Relaxed structures from a DFT study of C on Zn's site in ZnSe (F-43m)

They can include metastable forms and reference structures, such as a clean host or a free molecule. Learned potentials proposed many of the starting structures, and made any amorphous part.

A periodic cell (CSe27Zn26, charge +2), relaxed in r2SCAN:
54
Lattice="-8.4998 0 8.4998 0 8.4998 8.4998 -8.4998 8.4998 0" pbc="T T T"
Zn -2.832 2.836 0.083
Zn -5.669 5.672 0.083
Zn -2.84 0.098 2.839
Zn -5.657 2.844 2.838
Zn -0.089 2.841 2.839
Zn -8.424 5.679 2.825
Zn -2.843 5.661 2.843
Zn -5.672 8.43 2.829
Se -4.247 4.241 4.251
Se -7.084 7.086 4.272
Se -9.903 9.905 4.279
Zn -5.66 0.104 5.66
Zn -8.411 2.845 5.657
Zn -2.838 2.843 5.661
Zn -11.335 5.677 5.666
Zn -5.655 5.66 5.656
Zn -0.082 5.673 5.67
Zn -2.826 8.432 5.673
Zn -8.494 8.497 5.703
Zn -5.67 11.339 5.67
Se -7.09 4.271 7.09
Se -9.919 7.075 7.08
Se -4.269 7.089 7.085
Se -12.719 9.906 7.098
Se -7.077 9.917 7.08
Se -9.906 12.721 7.093
Zn -5.662 2.84 8.412
Zn -2.834 5.669 8.415
Zn -8.5 5.705 8.5
Zn -11.296 8.497 8.505
Zn -5.702 8.498 8.496
Zn -8.498 11.299 8.502
C -8.497 16.98 8.506
Se -15.807 9.692 9.692
Se -9.703 15.794 9.702
Se -9.908 4.269 9.909
Se -12.728 7.087 9.917
Se -7.078 7.076 9.92
Se -9.92 9.917 9.922
Se -4.274 9.907 9.903
Se -7.09 12.722 9.912
Se -12.748 12.75 9.909
Zn -5.668 5.676 11.334
Zn -8.504 8.497 11.297
Zn -11.331 11.339 11.329
Se -9.914 7.088 12.731
Se -12.75 9.909 12.75
Se -7.095 9.908 12.721
Se -9.909 12.755 12.744
Se -15.59 12.751 12.754
Se -12.75 15.595 12.751
Se -12.752 12.751 15.593
Se -9.687 9.688 15.811
Se -15.798 15.799 15.802

A periodic cell (CSe27Zn26), relaxed in r2SCAN with forces of up to 0.16 eV/Å left:
54
Lattice="-8.4998 0 8.4998 0 8.4998 8.4998 -8.4998 8.4998 0" pbc="T T T"
Zn -2.793 2.799 0.036
Zn -0.024 2.809 2.8
Zn -5.68 2.875 2.818
Zn -5.718 8.499 2.781
Se -4.25 4.264 4.249
Se -7.103 7.09 4.242
Se -9.928 9.92 4.255
Zn -14.147 8.498 5.649
Zn -8.464 2.798 5.707
Zn -2.819 2.87 5.673
Zn -5.664 5.696 5.655
Zn -8.504 8.518 5.669
Zn -2.777 8.485 5.723
Se -7.08 4.268 7.083
Se -9.919 7.085 7.078
Se -4.249 7.086 7.1
Se -12.738 9.924 7.069
Se -7.085 9.925 7.085
Se -9.907 12.785 7.093
Zn -5.696 2.811 8.473
Zn -8.5 5.69 8.497
Zn -11.327 8.518 8.492
Zn -5.674 8.517 8.502
Zn -8.502 11.352 8.498
Zn -11.329 14.191 8.539
C -8.487 16.956 8.509
Se -15.737 9.82 9.755
Se -9.914 4.267 9.918
Se -12.753 7.091 9.899
Se -7.079 7.085 9.92
Se -9.915 9.924 9.916
Se -4.261 9.92 9.93
Se -12.771 12.716 9.914
Se -7.098 12.786 9.904
Se -9.923 15.672 9.903
Zn -11.342 5.694 11.336
Zn -8.497 8.517 11.325
Zn -11.344 11.329 11.349
Zn -14.173 14.153 11.328
Zn -8.549 14.199 11.318
Zn -2.856 8.494 11.352
Se -7.068 9.92 12.738
Se -15.586 12.717 12.731
Se -9.899 7.086 12.751
Se -12.743 9.873 12.756
Se -9.905 12.71 12.779
Se -12.751 15.55 12.754
Zn -14.151 11.33 14.156
Zn -11.329 14.146 14.173
Zn -16.96 14.195 14.176
Se -12.723 12.711 15.597
Se -15.594 15.677 15.587
Se -9.739 9.788 15.764
Zn -14.18 14.198 16.959

A periodic cell (CSe27Zn26, charge -2), relaxed in r2SCAN with forces of up to 0.11 eV/Å left:
54
Lattice="-8.4998 0 8.4998 0 8.4998 8.4998 -8.4998 8.4998 0" pbc="T T T"
Se -7.081 7.16 4.122
Se -4.25 4.282 4.196
Se -9.958 9.91 4.175
Zn -5.513 5.932 5.53
Zn -2.914 2.783 5.618
Zn -8.511 8.54 5.594
Zn -8.469 13.993 5.583
Zn -8.173 2.938 6.101
Zn -6.673 0.418 6.556
Se -9.929 7.12 7.033
Se -9.971 12.644 7.048
Se -6.806 4.65 7.114
Se -4.112 7.159 7.099
Se -12.878 9.928 7.071
Se -7.064 9.871 7.064
C -8.091 1.528 7.55
Zn -11.395 8.541 8.426
Zn -5.649 13.966 8.404
Zn -5.493 3.091 8.498
Zn -8.471 5.804 8.488
Zn -5.629 8.499 8.519
Zn -2.794 11.126 8.459
Zn -8.502 11.306 8.487
Zn -11.161 14.234 8.564
Se -15.8 10.174 9.433
Se -9.98 4.3 9.766
Se -12.814 7.042 9.783
Se -9.922 9.868 9.904
Se -7.038 7.095 9.977
Se -4.232 9.834 10.004
Se -7.067 12.628 9.962
Se -12.587 12.805 10.018
Se -9.792 15.512 10.055
Zn -14.343 8.544 10.981
Zn -8.623 2.859 11.175
Zn -11.368 5.702 11.241
Zn -8.458 8.538 11.372
Zn -5.671 11.235 11.384
Zn -11.229 11.312 11.429
Zn -8.551 14.012 11.421
Zn -14.067 14.199 11.421
Zn -11.36 16.732 11.395
Se -12.762 9.8 12.623
Se -15.574 12.604 12.613
Se -9.875 7.005 12.688
Se -7.105 9.92 12.823
Se -12.826 15.59 12.923
Se -9.794 12.573 12.997
Zn -11.181 8.522 14.116
Zn -14.139 11.243 14.079
Zn -11.345 14.122 14.098
Se -12.683 12.566 15.533
Se -15.723 15.203 15.672
Se -9.91 9.312 16.107

A periodic cell (CSe27Zn26, charge -4), relaxed in r2SCAN:
54
Lattice="-8.4998 0 8.4998 0 8.4998 8.4998 -8.4998 8.4998 0" pbc="T T T"
Zn -10.162 8.923 2.11
Zn -5.771 8.523 2.848
Zn -2.979 5.801 2.934
Se -4.3 4.24 4.305
Se -7.129 7.033 4.274
Se -9.928 9.959 4.351
Zn -5.715 11.294 5.602
Zn -8.472 14.061 5.598
Zn -8.529 8.517 5.668
Zn -11.396 11.266 5.701
Zn -5.694 5.681 5.81
Se -7.171 4.157 7.017
Se -9.957 7.045 7.039
Se -4.137 7.129 7.004
Se -12.806 9.807 7.009
Se -7.047 9.866 7.122
Se -9.945 12.666 7.062
Se -9.483 1.539 7.949
Zn -5.8 2.688 8.441
Zn -8.497 5.638 8.438
Zn -5.767 14.166 8.407
Zn -11.357 2.931 8.515
Zn -2.936 5.612 8.481
Zn -11.379 8.465 8.469
Zn -5.487 8.481 8.504
Zn -8.508 11.31 8.506
Se -15.44 9.318 9.447
C -8.693 1.573 9.817
Se -7.04 7.053 9.844
Se -12.86 12.63 9.837
Se -9.815 15.251 9.768
Se -10.132 4.559 9.911
Se -12.836 7.072 9.891
Se -9.948 9.862 9.914
Se -7.017 12.636 9.943
Se -4.084 9.852 9.975
Zn -8.696 2.998 11.146
Zn -8.468 8.425 11.308
Zn -11.425 11.328 11.329
Zn -14.136 14.148 11.34
Zn -8.533 14.067 11.342
Zn -5.581 11.208 11.35
Se -15.623 12.653 12.616
Se -12.677 15.577 12.591
Se -9.898 7.044 12.745
Se -7.066 9.829 12.733
Se -12.813 9.861 12.731
Se -9.947 12.673 12.757
Zn -10.701 9.06 14.1
Zn -8.95 10.833 14.13
Zn -11.422 14.163 14.055
Zn -14.187 16.733 14.071
Se -12.793 12.714 15.527
Se -15.666 15.475 15.477

A periodic cell (CSe27Zn26, charge -3, net moment 1 μB), relaxed in r2SCAN with forces of up to 0.18 eV/Å left:
54
Lattice="-8.4998 0 8.4998 0 8.4998 8.4998 -8.4998 8.4998 0" pbc="T T T"
C -8.476 10.006 1.841
Zn -1.671 0.523 1.964
Zn -2.887 5.687 2.826
Zn -8.558 11.462 3.056
Se -7.152 7.093 4.178
Se -4.304 4.245 4.258
Se -10.087 9.915 4.389
Zn -5.765 5.689 5.625
Zn -8.569 8.543 5.623
Zn -2.953 2.791 5.732
Zn -5.668 11.313 5.665
Zn -8.516 14.154 5.702
Se -9.928 7.04 7.048
Se -4.277 7.033 7.042
Se -7.127 4.223 7.068
Se -12.826 9.834 7.069
Se -7.068 9.867 7.09
Se -9.971 12.674 7.068
Zn -8.532 5.667 8.51
Zn -11.367 8.455 8.454
Zn -5.575 8.505 8.522
Zn -14.236 11.26 8.507
Zn -8.509 11.318 8.487
Zn -11.421 14.076 8.514
Se -15.482 9.422 9.36
Se -9.825 15.308 9.706
Se -9.979 4.332 9.93
Se -12.771 7.006 9.862
Se -7.063 7.069 9.907
Se -4.074 9.834 9.912
Se -9.946 9.868 9.899
Se -7.023 12.645 9.91
Se -12.846 12.667 9.921
Zn -14.217 8.501 11.189
Zn -8.492 8.487 11.339
Zn -5.567 11.227 11.29
Zn -11.372 11.307 11.325
Zn -8.552 14.095 11.274
Zn -14.118 14.212 11.402
Se -12.638 15.619 12.627
Se -9.945 7.066 12.741
Se -12.814 9.854 12.704
Se -7.04 9.865 12.739
Se -9.922 12.675 12.745
Se -15.554 12.786 12.798
Zn -11.41 14.17 14.077
Zn -14.157 16.752 14.107
Zn -11.312 8.554 14.189
Zn -8.556 11.226 14.181
Se -15.628 15.517 15.526
Se -9.858 9.812 15.609
Se -12.722 12.703 15.55
Zn -11.24 11.305 16.929
Zn -14.234 14.133 16.872

A periodic cell (CSe27Zn26, charge -1, net moment 1 μB), relaxed in r2SCAN with forces of up to 0.17 eV/Å left:
54
Lattice="-8.4998 0 8.4998 0 8.4998 8.4998 -8.4998 8.4998 0" pbc="T T T"
Zn -2.845 2.774 0.074
Se -4.258 4.273 4.214
Se -7.105 7.13 4.159
Se -9.962 9.897 4.179
Zn -2.892 2.791 5.617
Zn -5.575 5.852 5.574
Zn -8.524 8.544 5.613
Zn -5.659 11.266 5.611
Zn -8.45 14.018 5.596
Zn -8.169 2.819 5.932
Zn -6.524 0.412 6.45
Se -9.936 7.11 7.035
Se -9.959 12.667 7.039
Se -6.903 4.508 7.114
Se -4.153 7.122 7.097
Se -12.852 9.939 7.088
Se -7.072 9.878 7.065
C -8.038 1.428 7.597
Zn -11.377 8.531 8.434
Zn -5.666 14.013 8.405
Zn -5.505 3.052 8.533
Zn -8.482 5.797 8.48
Zn -5.638 8.51 8.51
Zn -8.504 11.318 8.474
Zn -11.179 14.219 8.557
Se -15.776 10.083 9.476
Se -9.951 4.326 9.839
Se -12.792 7.041 9.796
Se -9.92 9.878 9.893
Se -7.08 12.658 9.94
Se -7.032 7.08 9.953
Se -4.235 9.848 9.995
Se -12.607 12.805 10.01
Se -9.81 15.562 9.986
Zn -8.614 2.832 11.208
Zn -14.219 8.454 11.151
Zn -11.375 5.711 11.287
Zn -8.485 8.503 11.32
Zn -11.228 11.326 11.399
Zn -5.665 11.282 11.35
Zn -8.57 14.057 11.364
Zn -14.069 14.205 11.421
Zn -11.358 16.739 11.384
Se -15.569 12.612 12.621
Se -9.868 7.016 12.708
Se -12.745 9.835 12.662
Se -7.081 9.875 12.758
Se -9.8 12.589 12.947
Se -12.823 15.597 12.911
Zn -11.237 8.459 14.103
Zn -11.339 14.13 14.086
Se -12.691 12.606 15.539
Se -15.734 15.289 15.683
Se -9.91 9.507 16.056

A periodic cell (CSe27Zn26, charge +1, net moment 1 μB), relaxed in r2SCAN with forces of up to 0.20 eV/Å left:
54
Lattice="-8.4998 0 8.4998 0 8.4998 8.4998 -8.4998 8.4998 0" pbc="T T T"
Zn -5.685 5.692 0.015
Zn -2.824 2.825 0.055
Zn -2.832 0.026 2.828
Zn -0.063 2.826 2.812
Zn -5.663 2.853 2.833
Zn -8.489 5.689 2.815
Zn -2.841 5.681 2.841
Zn -5.703 8.459 2.796
Se -4.247 4.255 4.25
Se -7.095 7.086 4.254
Se -9.918 9.912 4.26
Zn -5.669 0.032 5.668
Zn -8.444 2.828 5.673
Zn -2.826 2.857 5.666
Zn -5.657 5.68 5.656
Zn -0.016 5.701 5.687
Zn -8.501 8.51 5.682
Zn -2.814 8.46 5.686
Se -7.091 4.272 7.082
Se -9.924 7.084 7.073
Se -4.257 7.09 7.094
Se -12.732 9.914 7.078
Se -7.085 9.923 7.08
Se -9.905 12.757 7.092
Zn -5.682 2.828 8.432
C -8.499 0.01 8.496
Zn -8.504 5.703 8.494
Zn -2.814 5.697 8.486
Zn -11.314 8.51 8.497
Zn -5.687 8.513 8.496
Zn -8.499 11.332 8.5
Se -15.774 9.763 9.717
Se -9.81 15.734 9.803
Se -9.916 4.272 9.907
Se -12.743 7.088 9.905
Se -7.083 7.087 9.914
Se -9.919 9.924 9.915
Se -4.263 9.911 9.917
Se -12.764 12.741 9.903
Se -7.088 12.753 9.912
Zn -5.677 5.668 11.324
Zn -8.502 8.513 11.311
Zn -11.347 11.337 11.325
Se -9.906 7.092 12.742
Se -12.757 9.896 12.743
Se -7.082 9.913 12.735
Se -15.597 12.741 12.737
Se -12.756 15.575 12.745
Se -9.915 12.735 12.754
Zn -14.175 11.339 14.154
Zn -11.34 14.169 14.162
Se -12.747 12.736 15.587
Se -15.698 15.745 15.697
Se -9.718 9.749 15.778

A periodic cell (CSe27Zn26, charge +1, net moment 1 μB), relaxed in r2SCAN with forces of up to 0.20 eV/Å left:
54
Lattice="-8.4998 0 8.4998 0 8.4998 8.4998 -8.4998 8.4998 0" pbc="T T T"
Zn -2.854 2.827 0.066
C -0.244 0.178 0.21
Zn -2.875 0.086 2.838
Zn -0.103 2.824 2.818
Zn -8.439 5.68 2.789
Zn -2.88 5.691 2.841
Zn -5.713 8.402 2.781
Se -4.288 4.249 4.247
Se -7.123 7.089 4.259
Se -9.954 9.927 4.282
Zn -5.692 5.668 5.646
Zn -8.414 2.8 5.657
Zn -2.879 2.86 5.685
Zn -2.827 8.398 5.664
Zn -8.541 8.512 5.687
Se -12.778 9.866 7.045
Se -7.121 4.265 7.082
Se -9.951 7.063 7.061
Se -4.298 7.087 7.083
Se -7.101 9.917 7.061
Se -9.897 12.75 7.052
Zn -5.678 2.823 8.366
Zn -2.827 5.679 8.392
Zn -8.545 5.699 8.504
Zn -11.356 8.492 8.488
Zn -5.725 8.513 8.498
Zn -8.522 11.327 8.488
Se -15.893 9.734 9.74
Se -9.81 15.85 9.774
Se -9.952 4.273 9.918
Se -12.783 7.043 9.865
Se -7.097 7.061 9.908
Se -9.922 9.885 9.887
Se -4.312 9.923 9.914
Se -12.736 12.708 9.85
Se -7.089 12.752 9.867
Zn -5.663 5.627 11.273
Zn -8.521 8.491 11.315
Zn -11.333 11.3 11.294
Zn -5.724 11.354 11.336
Se -9.9 7.045 12.743
Se -12.745 9.849 12.703
Se -7.081 9.865 12.741
Se -15.561 12.659 12.662
Se -9.883 12.698 12.705
Se -12.704 15.517 12.67
Zn -14.156 11.287 14.12
Zn -16.915 14.138 14.121
Zn -11.307 14.124 14.121
Zn -14.169 16.88 14.127
Se -12.695 12.662 15.524
Se -15.588 15.551 15.55
Se -9.783 9.734 15.853
Zn -14.162 14.136 16.877

A periodic cell (CSe27Zn26, charge +1, net moment 1 μB), relaxed in r2SCAN with forces of up to 0.20 eV/Å left:
54
Lattice="-8.4998 0 8.4998 0 8.4998 8.4998 -8.4998 8.4998 0" pbc="T T T"
Zn -2.831 2.831 0.078
Zn -5.707 5.717 0.054
Zn -0.096 2.841 2.813
Zn -5.659 2.886 2.798
Zn -5.709 8.449 2.795
Se -4.247 4.276 4.234
Se -7.121 7.086 4.234
Se -9.935 9.904 4.237
Zn -5.662 0.101 5.648
Zn -2.806 2.886 5.638
Zn -5.657 5.717 5.634
Zn -8.431 2.85 5.66
Zn -0.069 5.719 5.69
Zn -2.828 8.444 5.687
Zn -8.505 8.524 5.666
Zn -5.687 11.342 5.674
Se -7.079 4.297 7.061
Se -9.927 7.094 7.068
Se -4.256 7.081 7.107
Se -7.096 9.922 7.088
Se -12.715 9.951 7.059
Se -9.926 12.779 7.106
C -8.375 0.13 8.372
Zn -5.668 2.86 8.408
Zn -8.496 5.719 8.479
Zn -11.308 8.539 8.479
Zn -5.68 8.524 8.497
Zn -8.503 11.353 8.493
Zn -11.348 14.185 8.557
Se -15.752 9.771 9.65
Se -9.917 4.29 9.895
Se -12.735 7.113 9.891
Se -7.084 7.095 9.914
Se -9.927 9.945 9.913
Se -4.253 9.906 9.931
Se -12.807 12.715 9.934
Se -7.119 12.781 9.92
Se -9.9 15.631 9.886
Zn -11.346 5.698 11.33
Zn -5.703 5.671 11.342
Zn -8.496 8.54 11.294
Zn -11.362 11.332 11.345
Zn -8.576 14.183 11.336
Zn -11.35 16.954 11.336
Se -9.909 7.116 12.724
Se -7.076 9.948 12.707
Se -12.778 9.892 12.758
Se -15.625 12.746 12.762
Se -9.948 12.711 12.797
Se -12.803 15.569 12.792
Zn -11.359 14.168 14.188
Se -12.774 12.746 15.616
Se -9.671 9.762 15.744
Se -15.722 15.856 15.713

A periodic cell (CSe27Zn26, charge -1, net moment 1 μB), relaxed in r2SCAN with forces of up to 0.15 eV/Å left:
54
Lattice="-8.4998 0 8.4998 0 8.4998 8.4998 -8.4998 8.4998 0" pbc="T T T"
Zn -2.773 2.771 0.076
Zn -5.686 2.91 2.821
Zn -8.59 5.746 2.881
Zn -11.335 8.486 2.93
Se -4.269 4.294 4.265
Se -7.104 7.118 4.283
Se -9.929 9.966 4.3
Zn -5.648 0.07 5.698
Zn -8.453 2.809 5.747
Zn -2.84 2.898 5.701
Zn -11.335 5.662 5.745
Zn -5.692 5.717 5.694
Zn -8.513 8.546 5.691
Zn -2.815 8.517 5.703
Se -7.068 4.273 7.133
Se -9.919 7.115 7.128
Se -4.267 7.107 7.117
Se -7.094 9.95 7.127
Se -12.756 9.983 7.125
Se -9.934 12.809 7.117
C -0.608 7.834 7.775
Zn -8.505 5.688 8.53
Zn -14.25 5.767 8.494
Zn -11.358 8.548 8.52
Zn -5.67 8.534 8.532
Zn -8.527 11.387 8.52
Zn -14.219 11.328 8.638
Zn -11.326 14.249 8.577
Se -12.794 7.132 9.923
Se -15.666 9.87 9.869
Se -9.934 9.958 9.949
Se -7.133 12.82 9.938
Se -9.909 4.257 9.955
Se -7.078 7.096 9.955
Se -4.256 9.921 9.979
Se -12.754 12.772 9.965
Se -9.97 15.653 9.98
Zn -11.371 5.707 11.309
Zn -8.506 8.539 11.342
Zn -14.239 8.617 11.323
Zn -16.924 11.303 11.323
Zn -11.349 11.381 11.399
Zn -14.159 14.186 11.39
Se -9.937 7.103 12.723
Se -7.068 9.952 12.742
Se -12.754 9.931 12.793
Se -15.584 12.754 12.785
Se -12.759 15.587 12.848
Se -9.904 12.728 12.852
Zn -8.52 5.712 14.162
Zn -14.153 11.371 14.209
Se -15.674 15.71 15.53
Se -9.783 9.743 15.663
Se -12.736 12.738 15.679

A periodic cell (CSe27Zn26, charge -3, net moment 1 μB), relaxed in r2SCAN with forces of up to 0.19 eV/Å left:
54
Lattice="-8.4998 0 8.4998 0 8.4998 8.4998 -8.4998 8.4998 0" pbc="T T T"
Zn -3.044 2.99 0.069
C -1.661 1.656 0.262
Zn -2.284 0.417 1.867
Zn -5.758 2.836 2.977
Se -9.887 9.867 4.045
Se -4.234 4.255 4.296
Se -7.027 7.04 4.258
Zn -8.517 8.528 5.526
Zn -11.231 11.247 5.543
Zn -5.624 5.69 5.744
Zn -8.486 2.738 5.81
Se -9.877 7.091 7.023
Se -12.661 9.873 7.003
Se -7.097 9.882 7.03
Se -9.875 12.674 7.008
Se -7.035 4.235 7.149
Se -4.179 7.093 7.146
Zn -14.154 5.665 8.497
Zn -8.489 5.716 8.504
Zn -11.301 8.487 8.479
Zn -5.696 8.504 8.505
Zn -14.072 11.254 8.527
Zn -8.478 11.325 8.485
Zn -11.257 14.089 8.532
Se -15.384 9.677 9.724
Se -9.714 15.387 9.774
Se -7.042 7.049 9.942
Se -12.69 7.063 9.943
Se -9.87 9.874 9.936
Se -12.689 12.685 9.937
Se -9.95 4.46 9.953
Se -4.479 9.946 10.008
Se -7.066 12.706 9.952
Zn -8.891 2.285 10.368
Zn -14.097 8.546 11.366
Zn -8.451 8.466 11.374
Zn -11.284 11.305 11.38
Zn -8.528 14.121 11.383
Zn -11.302 5.759 11.454
Zn -14.125 14.102 11.462
Se -15.634 12.581 12.565
Se -12.628 15.593 12.603
Se -9.83 7.063 12.845
Se -7.059 9.843 12.854
Se -12.644 9.867 12.854
Se -9.863 12.665 12.857
Zn -14.215 11.376 14.076
Zn -16.755 14.054 14.123
Zn -11.376 14.21 14.099
Zn -14.058 16.762 14.152
Zn -11.137 8.561 14.318
Se -12.78 12.762 15.517
Se -15.492 15.474 15.565
Se -9.326 9.438 15.7

A periodic cell (CSe64Zn63, charge +2), relaxed in r2SCAN:
128
Lattice="-11.333 0 11.333 0 11.333 11.333 -11.333 11.333 0" pbc="T T T"
Zn -5.667 5.668 0.001
Zn -2.829 2.828 0.086
Zn -8.508 8.507 0.088
Zn -2.836 0.094 2.835
Zn -5.684 2.848 2.847
Zn -0.089 2.831 2.833
Zn -8.483 5.649 2.848
Zn -2.848 5.683 2.849
Zn -11.249 8.512 2.821
Zn -5.649 8.483 2.849
Zn -8.511 11.25 2.821
Se -4.249 4.245 4.25
Se -7.08 7.077 4.251
Se -9.918 9.918 4.274
Se -12.742 12.742 4.277
Zn -8.483 2.848 5.647
Zn -2.849 8.483 5.649
Zn -5.666 0 5.666
Zn -2.848 2.848 5.686
Zn -11.331 5.67 5.663
Zn -5.665 5.663 5.667
Zn -0.001 5.669 5.668
Zn -14.163 8.504 5.667
Zn -8.483 8.483 5.682
Zn -11.33 11.33 5.713
Zn -5.666 11.331 5.666
Zn -8.502 14.163 5.667
Se -7.083 4.245 7.083
Se -9.92 7.082 7.085
Se -4.25 7.078 7.082
Se -12.754 9.907 7.088
Se -7.084 9.919 7.085
Se -15.58 12.741 7.086
Se -9.909 12.753 7.087
Se -12.742 15.578 7.085
Zn -8.497 0.094 8.497
Zn -11.243 2.834 8.498
Zn -5.647 2.849 8.485
Zn -2.849 5.648 8.484
Zn -14.164 5.669 8.502
Zn -8.484 5.684 8.483
Zn -16.999 8.504 8.504
Zn -11.329 8.504 8.505
Zn -5.683 8.484 8.482
Zn -0.087 8.507 8.507
Zn -14.161 11.335 8.505
Zn -8.505 11.33 8.504
Zn -2.82 11.252 8.511
Zn -11.336 14.161 8.505
Zn -5.667 14.164 8.503
Zn -8.503 17 8.504
Se -9.921 4.272 9.922
Se -12.755 7.084 9.91
Se -7.084 7.083 9.92
Se -15.578 9.907 9.912
Se -9.916 9.914 9.916
Se -4.273 9.919 9.918
Se -18.389 12.742 9.924
Se -12.749 12.746 9.917
Se -7.086 12.753 9.909
Se -15.58 15.578 9.923
Se -9.909 15.575 9.91
Se -12.744 18.386 9.92
Zn -8.5 2.832 11.244
Zn -2.828 8.504 11.243
Zn -11.334 5.712 11.333
Zn -5.666 5.669 11.331
Zn -14.161 8.504 11.336
Zn -8.505 8.504 11.328
Zn -16.953 11.331 11.336
Zn -11.333 11.332 11.333
Zn -5.713 11.33 11.33
Zn -14.161 14.161 11.33
Zn -8.504 14.161 11.335
Zn -11.332 16.953 11.333
C -11.331 22.657 11.334
Se -21.474 12.523 12.523
Se -12.529 21.47 12.527
Se -12.744 4.27 12.744
Se -15.58 7.082 12.745
Se -18.39 9.918 12.748
Se -12.75 9.914 12.75
Se -9.916 12.746 12.749
Se -4.276 12.742 12.741
Se -18.452 15.544 12.741
Se -7.084 15.578 12.744
Se -9.921 18.387 12.746
Se -15.543 18.454 12.74
Se -9.91 7.084 12.755
Se -7.087 9.907 12.754
Se -15.579 12.754 12.757
Se -12.756 15.576 12.756
Zn -8.503 5.668 14.163
Zn -11.336 8.504 14.16
Zn -5.668 8.504 14.162
Zn -14.161 11.33 14.161
Zn -8.505 11.335 14.16
Zn -16.999 14.163 14.163
Zn -11.33 14.161 14.16
Zn -14.162 17.001 14.162
Se -18.456 12.735 15.543
Se -21.258 15.543 15.547
Se -12.739 18.456 15.541
Se -15.545 21.255 15.544
Se -12.744 7.082 15.581
Se -15.58 9.919 15.581
Se -9.911 9.908 15.578
Se -7.084 12.74 15.579
Se -12.756 12.754 15.579
Se -15.582 15.581 15.582
Se -9.921 15.578 15.581
Se -18.416 18.414 15.583
Zn -8.503 8.504 16.998
Zn -11.335 11.331 16.952
Zn -14.164 14.164 16.998
Zn -17 17 16.999
Se -12.746 9.919 18.391
Se -9.923 12.743 18.389
Se -18.417 15.58 18.417
Se -15.583 18.415 18.416
Se -15.542 12.737 18.457
Se -12.74 15.545 18.451
Se -21.258 18.455 18.457
Se -18.453 21.255 18.454
Se -15.545 15.543 21.259
Se -18.457 18.455 21.261
Se -12.521 12.522 21.476
Se -21.471 21.471 21.472

A periodic cell (CSe64Zn63), relaxed in r2SCAN with forces of up to 0.13 eV/Å left:
128
Lattice="-11.333 0 11.333 0 11.333 11.333 -11.333 11.333 0" pbc="T T T"
Zn -2.794 2.79 0.031
Zn -5.67 2.841 2.835
Zn -0.019 2.796 2.801
Zn -8.508 5.686 2.824
Zn -8.557 11.313 2.776
Se -7.086 7.091 4.247
Se -9.93 9.915 4.246
Se -4.252 4.256 4.251
Se -12.757 12.744 4.253
Zn -8.497 2.842 5.662
Zn -2.835 2.84 5.668
Zn -5.667 5.68 5.666
Zn -8.505 8.507 5.663
Zn -11.339 11.333 5.669
Zn -5.665 11.334 5.667
Zn -8.5 14.153 5.657
Zn -11.329 16.99 5.662
Se -7.081 4.256 7.081
Se -9.919 7.082 7.083
Se -4.247 7.091 7.085
Se -12.755 9.91 7.083
Se -7.085 9.918 7.086
Se -15.584 12.75 7.082
Se -9.919 12.747 7.084
Se -12.751 15.585 7.086
Zn -11.301 2.79 8.537
Zn -5.663 2.841 8.498
Zn -8.497 5.673 8.497
Zn -2.826 5.684 8.505
Zn -11.336 8.501 8.499
Zn -5.664 8.506 8.503
Zn -14.167 11.336 8.498
Zn -8.504 11.335 8.502
Zn -5.65 14.15 8.505
Zn -11.334 14.169 8.501
Zn -8.493 16.989 8.497
Zn -2.773 11.303 8.559
Se -9.915 4.253 9.918
Se -12.753 7.077 9.912
Se -7.081 7.081 9.919
Se -15.582 9.911 9.911
Se -9.917 9.912 9.917
Se -4.246 9.913 9.932
Se -18.411 12.745 9.909
Se -12.748 12.748 9.917
Se -7.084 12.746 9.919
Se -15.579 15.585 9.914
Se -9.917 15.581 9.918
Se -12.743 18.431 9.922
C -11.332 0.007 11.331
Zn -8.53 2.798 11.312
Zn -11.332 5.675 11.332
Zn -14.165 8.501 11.33
Zn -8.499 8.501 11.334
Zn -16.995 11.334 11.327
Zn -11.333 11.334 11.332
Zn -5.671 11.333 11.338
Zn -14.165 14.169 11.331
Zn -8.502 14.168 11.334
Zn -17.004 16.989 11.336
Zn -11.333 17.008 11.333
Zn -5.659 16.988 11.331
Zn -14.147 19.851 11.36
Se -21.375 12.66 12.62
Se -12.745 4.253 12.75
Se -15.581 7.082 12.747
Se -18.419 9.916 12.737
Se -12.747 9.913 12.748
Se -15.581 12.748 12.747
Se -9.916 12.747 12.75
Se -18.436 15.549 12.739
Se -12.748 15.581 12.748
Se -9.924 18.434 12.743
Se -12.729 21.314 12.722
Se -9.912 7.078 12.753
Se -7.083 9.91 12.756
Se -4.254 12.741 12.76
Se -7.087 15.585 12.751
Se -15.58 18.407 12.755
Zn -11.361 19.859 14.143
Zn -14.168 5.673 14.169
Zn -17.002 8.506 14.161
Zn -11.33 8.501 14.166
Zn -14.162 11.336 14.162
Zn -8.498 11.335 14.167
Zn -17.009 14.153 14.166
Zn -11.332 14.168 14.164
Zn -19.838 16.977 14.161
Zn -14.17 16.988 14.173
Zn -17.003 19.819 14.17
Zn -14.171 22.649 14.172
Se -12.745 7.082 15.584
Se -15.579 9.918 15.579
Se -9.909 9.91 15.584
Se -18.447 12.72 15.552
Se -12.745 12.747 15.583
Se -7.081 12.749 15.584
Se -21.26 15.549 15.562
Se -15.581 15.555 15.59
Se -9.914 15.585 15.578
Se -18.42 18.388 15.58
Se -12.75 18.409 15.582
Se -15.587 21.233 15.589
Zn -14.162 8.506 17
Zn -11.326 11.334 16.995
Zn -14.16 14.15 17.017
Zn -16.998 16.979 17.001
Zn -11.335 16.987 17.007
Zn -19.828 19.82 16.997
Zn -14.169 19.818 17.004
Zn -17 22.66 17
Se -12.734 9.912 18.418
Se -9.903 12.742 18.411
Se -12.731 15.543 18.445
Se -18.41 15.555 18.418
Se -21.245 18.41 18.421
Se -15.577 18.387 18.423
Se -18.411 21.234 18.414
Se -15.546 12.716 18.453
Zn -14.159 16.972 19.84
Zn -16.995 19.819 19.83
Zn -19.827 22.652 19.83
Zn -22.64 19.856 19.854
Se -18.419 18.411 21.25
Se -15.555 15.543 21.267
Se -21.278 21.321 21.275
Se -12.611 12.647 21.386
Zn -19.856 19.861 22.641
